Relaxed structures: Ba4Zn2PNAs2

Biaxial strain was applied to Ba4Zn2PNAs2 in the (001) plane. Positive strain is tensile. Indices refer to the conventional cell of the ordered crystal (Pm). The atoms and the rest of the lattice relaxed, so that the only stress is the imposed one.

Ba4Zn2PNAs2 (Pm), relaxed in r2SCAN (VASP):
{"group": "Pm", "cell": {"a": 7.346, "b": 4.293, "c": 9.564, "beta": 106.83}, "sites": [["As", "1a", 0.3108, 0, 0.679], ["As", "1b", 0.6539, 0.5, 0.2998], ["Ba", "1a", 0.8102, 0, 0.5973], ["Ba", "1a", 0.8166, 0, 0.0687], ["Ba", "1b", 0.1971, 0.5, 0.3774], ["Ba", "1b", 0.2449, 0.5, 0.9792], ["N", "1a", 0.1894, 0, 0.1792], ["P", "1b", 0.8186, 0.5, 0.8337], ["Zn", "1a", 0.4615, 0, 0.2527], ["Zn", "1b", 0.497, 0.5, 0.7331]]}

Ba4Zn2PNAs2 (Pm), -0.5% biaxial strain in the (001) plane, relaxed in r2SCAN (VASP):
{"group": "Pm", "cell": {"a": 7.309, "b": 4.272, "c": 9.602, "beta": 106.7}, "sites": [["As", "1a", 0.3088, 0, 0.6767], ["As", "1b", 0.6561, 0.5, 0.3011], ["Ba", "1a", 0.81, 0, 0.5982], ["Ba", "1a", 0.8166, 0, 0.069], ["Ba", "1b", 0.1961, 0.5, 0.3771], ["Ba", "1b", 0.246, 0.5, 0.98], ["N", "1a", 0.19, 0, 0.1782], ["P", "1b", 0.8179, 0.5, 0.8344], ["Zn", "1a", 0.4631, 0, 0.2532], ["Zn", "1b", 0.4953, 0.5, 0.7321]]}

Ba4Zn2PNAs2 (Pm), -0.5% biaxial strain in the (001) plane, relaxed in PBEsol (VASP):
{"group": "Pm", "cell": {"a": 7.201, "b": 4.232, "c": 9.445, "beta": 106.29}, "sites": [["As", "1a", 0.3084, 0, 0.6732], ["As", "1b", 0.6563, 0.5, 0.3042], ["Ba", "1a", 0.81, 0, 0.5978], ["Ba", "1a", 0.8155, 0, 0.0699], ["Ba", "1b", 0.1923, 0.5, 0.3769], ["Ba", "1b", 0.2497, 0.5, 0.9806], ["N", "1a", 0.1867, 0, 0.1764], ["P", "1b", 0.8221, 0.5, 0.836], ["Zn", "1a", 0.4619, 0, 0.2553], ["Zn", "1b", 0.4971, 0.5, 0.7297]]}

Ba4Zn2PNAs2 (Pm), -1% biaxial strain in the (001) plane, relaxed in r2SCAN (VASP):
{"group": "Pm", "cell": {"a": 7.272, "b": 4.25, "c": 9.635, "beta": 106.52}, "sites": [["As", "1a", 0.3073, 0, 0.6745], ["As", "1b", 0.6579, 0.5, 0.3024], ["Ba", "1a", 0.8098, 0, 0.599], ["Ba", "1a", 0.8165, 0, 0.0693], ["Ba", "1b", 0.1948, 0.5, 0.3768], ["Ba", "1b", 0.2472, 0.5, 0.9808], ["N", "1a", 0.1905, 0, 0.1772], ["P", "1b", 0.8175, 0.5, 0.8351], ["Zn", "1a", 0.4644, 0, 0.2538], ["Zn", "1b", 0.4942, 0.5, 0.7311]]}

Ba4Zn2PNAs2 (Pm), -1% biaxial strain in the (001) plane, relaxed in PBEsol (VASP):
{"group": "Pm", "cell": {"a": 7.165, "b": 4.211, "c": 9.484, "beta": 106.15}, "sites": [["As", "1a", 0.3065, 0, 0.6711], ["As", "1b", 0.6584, 0.5, 0.3054], ["Ba", "1a", 0.8096, 0, 0.5986], ["Ba", "1a", 0.8154, 0, 0.0701], ["Ba", "1b", 0.1914, 0.5, 0.3767], ["Ba", "1b", 0.2508, 0.5, 0.9815], ["N", "1a", 0.1872, 0, 0.1753], ["P", "1b", 0.8217, 0.5, 0.8366], ["Zn", "1a", 0.4633, 0, 0.2556], ["Zn", "1b", 0.4957, 0.5, 0.7292]]}

Ba4Zn2PNAs2 (Pm), -1.5% biaxial strain in the (001) plane, relaxed in r2SCAN (VASP):
{"group": "Pm", "cell": {"a": 7.236, "b": 4.229, "c": 9.674, "beta": 106.38}, "sites": [["As", "1a", 0.3054, 0, 0.6721], ["As", "1b", 0.6602, 0.5, 0.3037], ["Ba", "1a", 0.8091, 0, 0.5999], ["Ba", "1a", 0.8165, 0, 0.0695], ["Ba", "1b", 0.1938, 0.5, 0.3765], ["Ba", "1b", 0.2482, 0.5, 0.9815], ["N", "1a", 0.1913, 0, 0.1761], ["P", "1b", 0.8168, 0.5, 0.8359], ["Zn", "1a", 0.4662, 0, 0.2543], ["Zn", "1b", 0.4926, 0.5, 0.7304]]}

Ba4Zn2PNAs2 (Pm), -1.5% biaxial strain in the (001) plane, relaxed in PBEsol (VASP):
{"group": "Pm", "cell": {"a": 7.129, "b": 4.19, "c": 9.524, "beta": 106.01}, "sites": [["As", "1a", 0.3047, 0, 0.669], ["As", "1b", 0.6605, 0.5, 0.3066], ["Ba", "1a", 0.8091, 0, 0.5994], ["Ba", "1a", 0.8153, 0, 0.0703], ["Ba", "1b", 0.1907, 0.5, 0.3765], ["Ba", "1b", 0.2519, 0.5, 0.9822], ["N", "1a", 0.1878, 0, 0.1742], ["P", "1b", 0.8212, 0.5, 0.8373], ["Zn", "1a", 0.4646, 0, 0.2559], ["Zn", "1b", 0.4943, 0.5, 0.7286]]}

Ba4Zn2PNAs2 (Pm), -1.5% biaxial strain in the (001) plane, other dimensions held, relaxed in r2SCAN (VASP):
{"group": "Pm", "cell": {"a": 7.236, "b": 4.229, "c": 9.552, "beta": 106.61}, "sites": [["As", "1a", 0.3077, 0, 0.6755], ["As", "1b", 0.658, 0.5, 0.3028], ["Ba", "1a", 0.8113, 0, 0.5978], ["Ba", "1a", 0.8146, 0, 0.0688], ["Ba", "1b", 0.1921, 0.5, 0.3768], ["Ba", "1b", 0.2486, 0.5, 0.9802], ["N", "1a", 0.1892, 0, 0.1774], ["P", "1b", 0.8193, 0.5, 0.8348], ["Zn", "1a", 0.4639, 0, 0.2548], ["Zn", "1b", 0.4953, 0.5, 0.731]]}

Ba4Zn2PNAs2 (Pm), -1.5% biaxial strain in the (001) plane, other dimensions held, relaxed in PBEsol (VASP):
{"group": "Pm", "cell": {"a": 7.129, "b": 4.19, "c": 9.397, "beta": 106.2}, "sites": [["As", "1a", 0.307, 0, 0.6722], ["As", "1b", 0.6581, 0.5, 0.306], ["Ba", "1a", 0.8115, 0, 0.5974], ["Ba", "1a", 0.8133, 0, 0.0696], ["Ba", "1b", 0.1883, 0.5, 0.3766], ["Ba", "1b", 0.2526, 0.5, 0.9808], ["N", "1a", 0.1858, 0, 0.1756], ["P", "1b", 0.8236, 0.5, 0.8364], ["Zn", "1a", 0.4627, 0, 0.2571], ["Zn", "1b", 0.4971, 0.5, 0.7283]]}
